Crystal record: HfZrSi2 (P21/m)

The starting structure is that of HfSi (Pnma), with 1/2 of the Hf replaced by Zr in one ordered arrangement.

We optimised the atoms and lattice with plane-wave PBE in VASP, keeping the symmetry. For comparison we relaxed it with the machine-learned potential PET-OMat-S.

Computing times, on virtual CPUs of a shared server
Method | k-points | One run
PBE (VASP) | 7×9×5 | 4.9 min on 1 CPU
PET-OMat-S | n/a | under 1 s on 1 CPU
One run is the wall time to compute the 8-atom cell from scratch, at fixed geometry with those k-points, plus any analysis of its bands, orbitals and charges, which differs between methods.

The density of states is a broadened average over interpolated bands, and can be 20% or more from the value at the Fermi level itself.

The crystal is monoclinic, P21/m (No. 11), with a = 5.284 Å, b = 3.797 Å, c = 6.957 Å, β = 90.2°. Its sites are Si 2e (0.138, 3/4, 0.544), 2e (0.360, 3/4, 0.042); Zr 2e (0.374, 1/4, 0.324); Hf 2e (0.125, 1/4, 0.825).

Formation energy (eV/atom): PBE gives −0.880, PET-OMat-S gives −0.878
Volume per atom (Å³): PBE gives 17.45, PET-OMat-S gives 17.44
Bulk modulus (GPa): PET-OMat-S gives 144
Density of states at E_F (states/eV per atom): PBE gives 0.25

It has no band gap in PBE, and the states at the Fermi level are mainly Zr d and Hf d.

At 0 K, PET-OMat-S finds no imaginary vibration in a supercell of 64 atoms.